Crystal record: NdMn6Si3Ge3 (P3m1)

NdMn6Si3Ge3 was modelled from NdMn6Ge6 (P6/mmm) by replacing 50% of the Ge by Si in an ordered pattern. The last PBE run on this cell left a force of 0.08 eV/Å, so it isn't at rest in the electronic state that this run found.

PBE: plane-wave DFT (VASP), gave the structure
MACE-MPA-0: machine-learned potential, relaxed for itself

Computing times, on virtual CPUs of a shared Intel Xeon (Granite Rapids) server
Method | k-points | One run
PBE (VASP) | 7×7×4 | 6.8 min on 16 CPUs
MACE-MPA-0 | n/a | under 1 s on 1 CPU
One run is the wall time to compute the 13-atom cell from scratch, at fixed geometry with those k-points, plus any analysis of its bands, orbitals and charges, which differs between methods.

The density of states is a broadened average over interpolated bands, and can be 20% or more from the value at the Fermi level itself. The formation energy's elemental references include antiferromagnetic fcc Mn. PBE: Without U the 4f levels lie too near the Fermi level. The spins were started parallel, and another order may lie lower.

Trigonal, P3m1 (No. 156), with a = 5.124 Å, c = 8.055 Å
Mn 3d (0.5001, 0.0002, 0.747), 3d (0.5000, 0.0001, 0.251)
Si 1c (2/3, 1/3, 0.999), 1b (1/3, 2/3, 0.500), 1a (0, 0, 0.655)
Ge 1b (1/3, 2/3, 0.999), 1c (2/3, 1/3, 0.500), 1a (0, 0, 0.353)
Nd 1a (0, 0, 0.001)

Property | PBE | MACE-MPA-0
Formation energy (eV/atom) | −0.321 | −0.348
Spin moment per atom (μB) | 1.07 | n/a
Volume per atom (Å³) | 14.09 | 14.34
Bulk modulus (GPa) | n/a | 120
Density of states within 0.4 eV of E_F (states/eV per atom) | 1.08 | n/a

It has no band gap in PBE, and the states at the Fermi level are mainly Nd f and Mn d. PBE in our DFT code has no result, as its electronic state failed the program's own checks.

At 0 K, MACE-MPA-0 finds no imaginary vibration in a supercell of 52 atoms. Its PBE energy of mixing from NdMn6Ge6 and NdMn6Si6 in the P6/mmm structure is +19 meV/atom.